Relaxed structures: Fe2PdNiB2

Shear strain was applied to Fe2PdNiB2 between [100] and [010]. The strain is the decrease of the right angle between them, in hundredths of a radian. Indices refer to the conventional cell of the ordered crystal (Cm). Only the atoms relaxed in the strained cells.

Fe2PdNiB2 (Cm), +2.25% shear strain between [100] and [010], spin-polarized, relaxed in PBEsol (VASP):
12
Lattice="3.6078 -2.1305 0.0002 3.6567 2.2122 0.0002 -0.0204 -0.0002 7.2061" pbc="T T T"
B 3.599 -0.984 0.119
B 3.609 1.057 0.128
Fe 1.816 0.021 0.673
Ni 4.238 0.038 1.811
Ni 6.711 0.087 1.839
Fe 1.785 0.012 3.01
B 3.604 -0.938 3.525
B 3.621 1.016 3.519
Fe 5.458 0.051 4.059
Pd 0.593 0.009 5.373
Fe 3.026 0.054 5.377
Pd 5.425 0.064 6.602

Fe2PdNiB2 (Cm), +4.5% shear strain between [100] and [010], spin-polarized, relaxed in PBEsol (VASP):
12
Lattice="3.5834 -2.0896 0.0002 3.6811 2.2531 0.0002 -0.0204 -0.0005 7.2061" pbc="T T T"
B 3.593 -0.941 0.115
B 3.612 1.088 0.133
Fe 1.813 0.042 0.673
Ni 4.238 0.077 1.812
Ni 6.712 0.174 1.838
Fe 1.784 0.025 3.01
B 3.596 -0.901 3.528
B 3.629 1.058 3.516
Fe 5.456 0.104 4.06
Pd 0.595 0.018 5.374
Fe 3.028 0.108 5.372
Pd 5.428 0.128 6.603

Fe2PdNiB2 (Cm), +6.75% shear strain between [100] and [010], spin-polarized, relaxed in PBEsol (VASP):
12
Lattice="3.559 -2.0488 0.0002 3.7055 2.294 0.0002 -0.0204 -0.0007 7.2061" pbc="T T T"
B 3.587 -0.897 0.11
B 3.615 1.116 0.138
Fe 1.812 0.063 0.673
Ni 4.238 0.115 1.815
Ni 6.714 0.26 1.837
Fe 1.784 0.039 3.011
B 3.588 -0.864 3.53
B 3.637 1.101 3.511
Fe 5.453 0.158 4.063
Pd 0.595 0.027 5.376
Fe 3.03 0.161 5.365
Pd 5.431 0.192 6.605
